Relaxed structures: W9SnPt17

A second Sn atom was put on Pt sites at different distances from the first, in Sn-doped WPt2. All runs used one cell of 27 atoms, in which the atoms and the lattice relaxed.

W9SnPt17 (Imm2), relaxed in r2SCAN:
{"group": "Imm2", "cell": {"a": 8.328, "b": 11.977, "c": 8.32}, "sites": [["Pt", "2a", 0, 0, 0.0057], ["Pt", "4c", 0.1675, 0.5, 0.5028], ["Pt", "4c", 0.1693, 0.5, 0.8266], ["Pt", "4d", 0, 0.3328, 0.3295], ["Pt", "4d", 0, 0.3372, 0.0016], ["Pt", "8e", 0.1663, 0.1679, 0.8305], ["Pt", "8e", 0.167, 0.1654, 0.5048], ["Sn", "2a", 0, 0, 0.3366], ["W", "2a", 0, 0, 0.6852], ["W", "4c", 0.1657, 0.5, 0.1687], ["W", "4d", 0, 0.3344, 0.6662], ["W", "8e", 0.1686, 0.1727, 0.1602]]}

W9SnPt17 (Imm2), relaxed in PBEsol:
{"group": "Imm2", "cell": {"a": 8.292, "b": 11.919, "c": 8.284}, "sites": [["Pt", "2a", 0, 0, 0.0049], ["Pt", "4c", 0.1675, 0.5, 0.503], ["Pt", "4c", 0.1687, 0.5, 0.8272], ["Pt", "4d", 0, 0.3326, 0.3296], ["Pt", "4d", 0, 0.3367, 0.0017], ["Pt", "8e", 0.1663, 0.1677, 0.8305], ["Pt", "8e", 0.1672, 0.1657, 0.5046], ["Sn", "2a", 0, 0, 0.3362], ["W", "2a", 0, 0, 0.6838], ["W", "4c", 0.1656, 0.5, 0.1685], ["W", "4d", 0, 0.3342, 0.6663], ["W", "8e", 0.1687, 0.1723, 0.1605]]}

W9Sn2Pt16 (Immm), close pair, relaxed in r2SCAN:
{"group": "Immm", "cell": {"a": 8.326, "b": 8.376, "c": 12.049}, "sites": [["Pt", "8l", 0, 0.3356, 0.3367], ["Pt", "8n", 0.1712, 0.1606, 0.5], ["Pt", "16o", 0.1672, 0.1612, 0.1687], ["Sn", "4g", 0, 0.3247, 0], ["W", "2a", 0, 0, 0], ["W", "4e", 0.166, 0.5, 0.5], ["W", "4i", 0, 0, 0.3359], ["W", "8m", 0.1656, 0.5, 0.1746]]}

W9Sn2Pt16 (Immm), close pair, relaxed in PBEsol:
{"group": "Immm", "cell": {"a": 8.294, "b": 8.338, "c": 11.987}, "sites": [["Pt", "8l", 0, 0.3357, 0.3362], ["Pt", "8n", 0.1704, 0.1608, 0.5], ["Pt", "16o", 0.1674, 0.1613, 0.1686], ["Sn", "4g", 0, 0.3252, 0], ["W", "2a", 0, 0, 0], ["W", "4e", 0.166, 0.5, 0.5], ["W", "4i", 0, 0, 0.3356], ["W", "8m", 0.1663, 0.5, 0.1742]]}

W9Sn2Pt16 (C2/m), middle pair, relaxed in r2SCAN:
{"group": "C2/m", "cell": {"a": 11.788, "b": 12.09, "c": 8.338, "beta": 134.91}, "sites": [["Pt", "4i", 0.0003, 0, 0.3391], ["Pt", "4i", 0.1621, 0.5, 0.0045], ["Pt", "8j", 0.0005, 0.333, 0.6636], ["Pt", "8j", 0.1662, 0.1667, 0.328], ["Pt", "8j", 0.1673, 0.1641, 0.0014], ["Sn", "4i", 0.169, 0.5, 0.3407], ["W", "2a", 0, 0, 0], ["W", "4g", 0, 0.3215, 0], ["W", "4i", 0.167, 0.5, 0.6831], ["W", "8j", 0.1648, 0.1715, 0.6721]]}

W9Sn2Pt16 (C2/m), middle pair, relaxed in PBEsol:
{"group": "C2/m", "cell": {"a": 11.744, "b": 12.018, "c": 8.308, "beta": 134.94}, "sites": [["Pt", "4i", 0, 0.5, 0.3387], ["Pt", "4i", 0.163, 0, 0.0037], ["Pt", "8j", 0.0006, 0.167, 0.6635], ["Pt", "8j", 0.166, 0.3329, 0.3278], ["Pt", "8j", 0.1671, 0.3356, 0.0015], ["Sn", "4i", 0.1689, 0, 0.3398], ["W", "2b", 0, 0.5, 0], ["W", "4g", 0, 0.1775, 0], ["W", "4i", 0.1672, 0, 0.6815], ["W", "8j", 0.1649, 0.3288, 0.6718]]}

W9Sn2Pt16 (C2), far pair, relaxed in r2SCAN:
{"group": "C2", "cell": {"a": 14.646, "b": 8.375, "c": 8.314, "beta": 124.47}, "sites": [["Pt", "2a", 0, 0.344, 0], ["Pt", "2a", 0, 0.6649, 0], ["Pt", "4c", 0.0003, 0.6634, 0.6666], ["Pt", "4c", 0.0023, 0.338, 0.6686], ["Pt", "4c", 0.1647, 0.1605, 0.6604], ["Pt", "4c", 0.165, 0.159, 0.0004], ["Pt", "4c", 0.1675, 0.8376, 0.3332], ["Pt", "4c", 0.1679, 0.8376, 0.6676], ["Pt", "4c", 0.1708, 0.8337, 0.0046], ["Sn", "4c", 0.1632, 0.1718, 0.3268], ["W", "2a", 0, 0.9848, 0], ["W", "4c", 0.0061, 0.9925, 0.6725], ["W", "4c", 0.1623, 0.4946, 0.6635], ["W", "4c", 0.1626, 0.5122, 0.3294], ["W", "4c", 0.1675, 0.5021, 0.0001]]}

W9Sn2Pt16 (C2), far pair, relaxed in PBEsol:
{"group": "C2", "cell": {"a": 14.577, "b": 8.337, "c": 8.285, "beta": 124.53}, "sites": [["Pt", "2a", 0, 0.3433, 0], ["Pt", "2a", 0, 0.6646, 0], ["Pt", "4c", 0.0001, 0.6633, 0.6663], ["Pt", "4c", 0.0022, 0.3378, 0.6684], ["Pt", "4c", 0.165, 0.161, 0.6616], ["Pt", "4c", 0.1652, 0.1597, 0.0003], ["Pt", "4c", 0.1672, 0.8371, 0.3326], ["Pt", "4c", 0.1674, 0.8378, 0.6672], ["Pt", "4c", 0.1703, 0.8342, 0.004], ["Sn", "4c", 0.1638, 0.1712, 0.3278], ["W", "2a", 0, 0.9858, 0], ["W", "4c", 0.0056, 0.9932, 0.6718], ["W", "4c", 0.1625, 0.495, 0.6639], ["W", "4c", 0.1628, 0.5108, 0.3292], ["W", "4c", 0.1674, 0.5021, 0.0002]]}
